Relaxed structures: NdFeSi

Biaxial strain was applied to NdFeSi in the (001) plane. Positive strain is tensile. Indices refer to the conventional cell of the ordered crystal (P4/nmm). The atoms and the rest of the lattice relaxed, so that the only stress is the imposed one.

NdFeSi (P4/nmm), spin-polarized, relaxed in PBE (VASP):
{"group": "P4/nmm", "origin": 2, "cell": {"a": 4.068, "c": 6.856}, "sites": [["Fe", "2a", 0.25, 0.75, 0], ["Nd", "2c", 0.25, 0.25, 0.313], ["Si", "2c", 0.25, 0.25, 0.8342]]}

NdFeSi (P4/nmm), -1.5% biaxial strain in the (001) plane, spin-polarized, relaxed in PBE (VASP):
{"group": "P4/nmm", "origin": 2, "cell": {"a": 4.007, "c": 6.959}, "sites": [["Fe", "2a", 0.25, 0.75, 0], ["Nd", "2c", 0.25, 0.25, 0.3138], ["Si", "2c", 0.25, 0.25, 0.8348]]}

NdFeSi (P4/nmm), -3% biaxial strain in the (001) plane, spin-polarized, relaxed in PBE (VASP):
{"group": "P4/nmm", "origin": 2, "cell": {"a": 3.946, "c": 7.089}, "sites": [["Fe", "2a", 0.25, 0.75, 0], ["Nd", "2c", 0.25, 0.25, 0.3151], ["Si", "2c", 0.25, 0.25, 0.8343]]}

NdFeSi (P4/nmm), -4.5% biaxial strain in the (001) plane, spin-polarized, relaxed in PBE (VASP) (doubtful):
{"group": "P4/nmm", "origin": 2, "cell": {"a": 3.885, "c": 7.271}, "sites": [["Fe", "2a", 0.25, 0.75, 0], ["Nd", "2c", 0.25, 0.25, 0.3172], ["Si", "2c", 0.25, 0.25, 0.8318]]}

NdFeSi (P4/nmm), -4.5% biaxial strain in the (001) plane, other dimensions held, spin-polarized, relaxed in PBE (VASP) (doubtful):
{"group": "P4/nmm", "origin": 2, "cell": {"a": 3.885, "c": 6.857}, "sites": [["Fe", "2a", 0.25, 0.75, 0], ["Nd", "2c", 0.25, 0.25, 0.3246], ["Si", "2c", 0.25, 0.25, 0.8248]]}
